Relaxed structures: Ag2HgGeSe3Te

In Ag2HgGeSe3Te, every Hg atom was replaced by Mg or Zn. Each began in the structure of Ag2HgGeSe3Te, and the atoms and the lattice relaxed within its symmetry.

Ag2HgGeSe3Te (Cm), relaxed in PBEsol (GPAW):
{"group": "Cm", "cell": {"a": 8.576, "b": 8.429, "c": 7.313, "beta": 124.94}, "sites": [["Ag", "4b", 0.4906, 0.2679, 0.0001], ["Ge", "2a", 0.0244, 0, 0.5199], ["Hg", "2a", 0.0185, 0.5, 0.5132], ["Se", "2a", 0.1328, 0, 0.282], ["Se", "4b", 0.1271, 0.2293, 0.7607], ["Te", "2a", 0.1538, 0.5, 0.2461]]}

Ag2HgGeSe3Te (Cm), relaxed in SG4 (VASP):
{"group": "Cm", "cell": {"a": 8.576, "b": 8.374, "c": 7.278, "beta": 124.76}, "sites": [["Ag", "4b", 0.4807, 0.2741, 0.0002], ["Ge", "2a", 0.027, 0, 0.5186], ["Hg", "2a", 0.034, 0.5, 0.5159], ["Se", "2a", 0.1436, 0, 0.2904], ["Se", "4b", 0.1207, 0.2291, 0.7602], ["Te", "2a", 0.1574, 0.5, 0.2372]]}

Ag2MgGeSe3Te (Cm), relaxed in PBEsol (GPAW):
{"group": "Cm", "cell": {"a": 8.506, "b": 8.365, "c": 7.311, "beta": 124.97}, "sites": [["Ag", "4b", 0.0015, 0.2348, 0.0019], ["Ge", "2a", 0.4812, 0.5, 0.4867], ["Mg", "2a", 0.4918, 0, 0.4724], ["Se", "2a", 0.3658, 0.5, 0.7185], ["Se", "4b", 0.3705, 0.2687, 0.2464], ["Te", "2a", 0.3526, 0, 0.7428]]}

Ag2MgGeSe3Te (Cm), relaxed in SG4 (VASP):
{"group": "Cm", "cell": {"a": 8.491, "b": 8.335, "c": 7.301, "beta": 124.8}, "sites": [["Ag", "4b", 0.4939, 0.2688, 0.9972], ["Ge", "2a", 0.0206, 0, 0.5134], ["Mg", "2a", 0.0133, 0.5, 0.5279], ["Se", "2a", 0.1395, 0, 0.286], ["Se", "4b", 0.127, 0.2309, 0.7534], ["Te", "2a", 0.1497, 0.5, 0.2544]]}

Ag2ZnGeSe3Te (Cm), relaxed in PBEsol (GPAW):
{"group": "Cm", "cell": {"a": 8.228, "b": 8.038, "c": 7.395, "beta": 123.46}, "sites": [["Ag", "4b", 0.0001, 0.2319, 0.0012], ["Ge", "2a", 0.4809, 0.5, 0.4846], ["Se", "2a", 0.3524, 0.5, 0.7082], ["Se", "4b", 0.3748, 0.2561, 0.2535], ["Te", "2a", 0.3597, 0, 0.7346], ["Zn", "2a", 0.4924, 0, 0.4803]]}

Ag2ZnGeSe3Te (Cm), relaxed in SG4 (VASP):
{"group": "Cm", "cell": {"a": 8.215, "b": 8.002, "c": 7.405, "beta": 123.25}, "sites": [["Ag", "4b", 0.0019, 0.2287, 0.002], ["Ge", "2a", 0.4806, 0.5, 0.4845], ["Se", "2a", 0.3506, 0.5, 0.7054], ["Se", "4b", 0.3755, 0.2567, 0.2538], ["Te", "2a", 0.3586, 0, 0.7356], ["Zn", "2a", 0.4906, 0, 0.4801]]}
